Relaxed structures: Ca2RuAg3O6

In Ca2RuAg3O6, every Ag atom was replaced by Cu or Au. Each began in the structure of Ca2RuAg3O6, and the atoms and the lattice relaxed within its symmetry.

Ca2RuAg3O6 (C2/m), spin-polarized, relaxed in PBEsol (Quantum ESPRESSO):
{"group": "C2/m", "cell": {"a": 5.696, "b": 9.929, "c": 6.495, "beta": 107.52}, "sites": [["Ag", "2a", 0, 0, 0], ["Ag", "4g", 0, 0.3537, 0], ["Ca", "4h", 0, 0.1667, 0.5], ["O", "4i", 0.1526, 0, 0.3281], ["O", "8j", 0.0845, 0.3557, 0.3287], ["Ru", "2d", 0, 0.5, 0.5]]}

Ca2RuCu3O6 (C2/m), spin-polarized, relaxed in PBEsol (Quantum ESPRESSO):
{"group": "C2/m", "cell": {"a": 5.705, "b": 9.987, "c": 6.051, "beta": 109.34}, "sites": [["Ca", "4h", 0, 0.1671, 0.5], ["Cu", "2a", 0, 0, 0], ["Cu", "4g", 0, 0.3654, 0], ["O", "4i", 0.1435, 0, 0.3126], ["O", "8j", 0.0782, 0.356, 0.3129], ["Ru", "2d", 0, 0.5, 0.5]]}

Ca2RuAu3O6 (C2/m), spin-polarized, relaxed in PBEsol (Quantum ESPRESSO) (doubtful):
{"group": "C2/m", "cell": {"a": 5.708, "b": 10.003, "c": 6.429, "beta": 108.23}, "sites": [["Au", "2a", 0, 0, 0], ["Au", "4g", 0, 0.3563, 0], ["Ca", "4h", 0, 0.1668, 0.5], ["O", "4i", 0.1494, 0, 0.3275], ["O", "8j", 0.0823, 0.355, 0.3277], ["Ru", "2d", 0, 0.5, 0.5]]}

Ca2RuCu3O6 (C2/m), held on the lattice of Ca2RuAg3O6, relaxed in r2SCAN (VASP):
{"group": "C2/m", "cell": {"a": 5.756, "b": 10.024, "c": 6.541, "beta": 107.65}, "sites": [["Ca", "4h", 0, 0.1672, 0.5], ["Cu", "2a", 0, 0, 0], ["Cu", "4g", 0, 0.3707, 0], ["O", "4i", 0.1473, 0, 0.3053], ["O", "8j", 0.0772, 0.3606, 0.306], ["Ru", "2d", 0, 0.5, 0.5]]}

Ca2RuCu3O6 (C2/m), held on the lattice of Ca2RuAg3O6, relaxed in PBEsol (Quantum ESPRESSO):
{"group": "C2/m", "cell": {"a": 5.697, "b": 9.929, "c": 6.495, "beta": 107.52}, "sites": [["Ca", "4h", 0, 0.167, 0.5], ["Cu", "2a", 0, 0, 0], ["Cu", "4g", 0, 0.3704, 0], ["O", "4i", 0.1473, 0, 0.3052], ["O", "8j", 0.0771, 0.3605, 0.3058], ["Ru", "2d", 0, 0.5, 0.5]]}
